Relaxed structures: EuCuAs

One point defect at a time was put into EuCuAs: As vacancy; Cu-on-As antisite; Eu vacancy. The perfect cell has 24 atoms. Its lattice was held, and the atoms relaxed.

EuCuAs (P63/mmc), spin-polarized, relaxed in LDA (VASP):
{"group": "P6_3/mmc", "cell": {"a": 4.105, "c": 7.94}, "sites": [["As", "2d", "1/3", "2/3", 0.75], ["Cu", "2c", "1/3", "2/3", 0.25], ["Eu", "2a", 0, 0, 0]]}

A neutral As vacancy in EuCuAs (P63/mmc), 24-atom cell, spin-polarized, relaxed in LDA (VASP):
{"group": "P-6m2", "cell": {"a": 8.211, "c": 7.94}, "sites": [["As", "1c", "1/3", "2/3", 0], ["As", "3j", 0.3328, 0.1664, 0], ["As", "3k", 0.0012, 0.5006, 0.5], ["Cu", "1a", 0, 0, 0], ["Cu", "1d", "1/3", "2/3", 0.5], ["Cu", "3j", 0.001, 0.5005, 0], ["Cu", "3k", 0.3315, 0.1658, 0.5], ["Eu", "2i", "2/3", "1/3", 0.249], ["Eu", "6n", 0.1656, 0.3311, 0.2533]]}

A neutral Cu-on-As antisite in EuCuAs (P63/mmc), 24-atom cell, spin-polarized, relaxed in LDA (VASP):
{"group": "P-6m2", "cell": {"a": 8.211, "c": 7.94}, "sites": [["As", "1c", "1/3", "2/3", 0], ["As", "3j", 0.3333, 0.1666, 0], ["As", "3k", 0.0008, 0.5004, 0.5], ["Cu", "1a", 0, 0, 0], ["Cu", "1b", 0, 0, 0.5], ["Cu", "1d", "1/3", "2/3", 0.5], ["Cu", "3j", 0.0006, 0.5003, 0], ["Cu", "3k", 0.335, 0.1675, 0.5], ["Eu", "2i", "2/3", "1/3", 0.2489], ["Eu", "6n", 0.1656, 0.3311, 0.2532]]}
